Ti2ReMoS8 (P3m1)

The starting structure is that of MoS2 (P6_3/mmc), with 1/2 of the Mo replaced by Ti and 1/4 of the Mo replaced by Re in one ordered arrangement.

Method
The geometry is from PBE+D3(BJ) (GPAW, 550 eV cutoff) under symmetry constraints.

Computing times, on virtual CPUs of a shared server
Method | k-points | One run
PBE+D3(BJ) (GPAW) | 12×12×2 | 6.4 min on 8 CPUs
One run is the wall time to compute the 12-atom cell from scratch, at fixed geometry with those k-points, plus any analysis of its bands, orbitals and charges, which differs between methods.

A machine-learned potential finds that this structure, once disturbed, distorts and gains at least 14 meV per atom. The density of states is a broadened average over interpolated bands, and can be 20% or more from the value at the Fermi level itself. The orbitals' densities at the program's own Fermi level add up to more than the PBE+D3(BJ) density of states. Two such values in three are over 10% too low, and some by half. The formation energy's elemental references include the S8 molecule. The spins were started parallel, and another order may lie lower. The k-mesh alone can make changes of about 3% in the density of states, so its trend here is hardly resolved.

Structure
The crystal is trigonal (P3m1). Its primitive cell in extended XYZ format, in Å:
12
Lattice="1.6176 0 2.8018 1.6176 0 -2.8018 0 23.4086 0" pbc="T T T"
S 1.618 7.273 0.934
S 1.618 4.427 -0.934
S 1.618 10.349 0.934
S 1.618 1.381 -0.934
S 1.618 18.891 0.934
S 1.618 16.181 -0.934
S 1.618 21.933 0.934
S 1.618 13.194 -0.934
Ti 1.618 2.895 0.934
Ti 1.618 20.435 -0.934
Mo 1.618 8.816 -0.934
Re 1.618 14.678 0.934

Properties
Property | PBE+D3(BJ)
Formation energy (eV/atom) | −0.993
Spin moment per atom (μB) | 0.04
Volume per atom (Å³) | 17.68
Density of states within 0.4 eV of E_F (states/eV per atom) | 0.34

It has no band gap in PBE+D3(BJ), and the states at the Fermi level are mainly Re d and Ti d.